Relaxed structures: InGaTeSe

Hydrostatic pressure was applied to InGaTeSe. The atoms and the lattice relaxed at each pressure.

InGaTeSe (P2/m), at 1 GPa, relaxed in r2SCAN (VASP):
{"group": "P2/m", "cell": {"a": 7.101, "b": 4.17, "c": 10.232, "beta": 90.39}, "sites": [["Ga", "1a", 0, 0, 0], ["Ga", "2n", 0.1573, 0.5, 0.3469], ["In", "1e", 0.5, 0.5, 0], ["In", "2m", 0.3356, 0, 0.6738], ["Se", "1c", 0, 0, 0.5], ["Se", "2m", 0.3346, 0, 0.1583], ["Te", "1h", 0.5, 0.5, 0.5], ["Te", "2n", 0.1561, 0.5, 0.839]]}

InGaTeSe (P2/m), at 1 GPa, relaxed in PBE (VASP):
{"group": "P2/m", "cell": {"a": 7.137, "b": 4.234, "c": 10.274, "beta": 90.48}, "sites": [["Ga", "1a", 0, 0, 0], ["Ga", "2n", 0.1598, 0.5, 0.3452], ["In", "1e", 0.5, 0.5, 0], ["In", "2m", 0.335, 0, 0.6741], ["Se", "1c", 0, 0, 0.5], ["Se", "2m", 0.3304, 0, 0.1611], ["Te", "1h", 0.5, 0.5, 0.5], ["Te", "2n", 0.1542, 0.5, 0.8384]]}

InGaTeSe (P2/m), at 2 GPa, relaxed in r2SCAN (VASP):
{"group": "P2/m", "cell": {"a": 7.039, "b": 4.168, "c": 10.117, "beta": 90.37}, "sites": [["Ga", "1a", 0, 0, 0], ["Ga", "2n", 0.1605, 0.5, 0.3441], ["In", "1e", 0.5, 0.5, 0], ["In", "2m", 0.3339, 0, 0.6732], ["Se", "1c", 0, 0, 0.5], ["Se", "2m", 0.3303, 0, 0.1619], ["Te", "1h", 0.5, 0.5, 0.5], ["Te", "2n", 0.1543, 0.5, 0.8386]]}

InGaTeSe (P2/m), at 2 GPa, relaxed in PBE (VASP):
{"group": "P2/m", "cell": {"a": 7.086, "b": 4.223, "c": 10.154, "beta": 90.51}, "sites": [["Ga", "1a", 0, 0, 0], ["Ga", "2n", 0.1623, 0.5, 0.3432], ["In", "1e", 0.5, 0.5, 0], ["In", "2m", 0.3341, 0, 0.6739], ["Se", "1c", 0, 0, 0.5], ["Se", "2m", 0.3266, 0, 0.1648], ["Te", "1h", 0.5, 0.5, 0.5], ["Te", "2n", 0.1523, 0.5, 0.8378]]}

InGaTeSe (P2/m), at 3 GPa, relaxed in r2SCAN (VASP):
{"group": "P2/m", "cell": {"a": 6.996, "b": 4.159, "c": 10.027, "beta": 90.4}, "sites": [["Ga", "1a", 0, 0, 0], ["Ga", "2n", 0.1623, 0.5, 0.3426], ["In", "1e", 0.5, 0.5, 0], ["In", "2m", 0.3334, 0, 0.6732], ["Se", "1c", 0, 0, 0.5], ["Se", "2m", 0.3272, 0, 0.1647], ["Te", "1h", 0.5, 0.5, 0.5], ["Te", "2n", 0.1527, 0.5, 0.838]]}

InGaTeSe (P2/m), at 3 GPa, relaxed in PBE (VASP):
{"group": "P2/m", "cell": {"a": 7.048, "b": 4.201, "c": 10.073, "beta": 90.51}, "sites": [["Ga", "1a", 0, 0, 0], ["Ga", "2n", 0.1635, 0.5, 0.3422], ["In", "1e", 0.5, 0.5, 0], ["In", "2m", 0.3336, 0, 0.6737], ["Se", "1c", 0, 0, 0.5], ["Se", "2m", 0.3247, 0, 0.1666], ["Te", "1h", 0.5, 0.5, 0.5], ["Te", "2n", 0.1511, 0.5, 0.8375]]}
